Relaxed structures: AuSbAsCl

In AuSbAsCl, every As atom was replaced by P or Bi. Each began in the structure of AuSbAsCl, and the atoms and the lattice relaxed within its symmetry.

AuSbPCl (P3m1), held on the lattice of AuSbAsCl, relaxed in PBE+D3(BJ) (VASP):
{"group": "P3m1", "cell": {"a": 3.653, "c": 17.587}, "sites": [["Au", "1a", 0, 0, 0.8012], ["Au", "1b", "1/3", "2/3", 0.9919], ["Cl", "1b", "1/3", "2/3", 0.1362], ["Cl", "1b", "1/3", "2/3", 0.7054], ["P", "1a", 0, 0, 0.9269], ["P", "1c", "2/3", "1/3", 0.4176], ["Sb", "1b", "1/3", "2/3", 0.503], ["Sb", "1c", "2/3", "1/3", 0.2678]]}
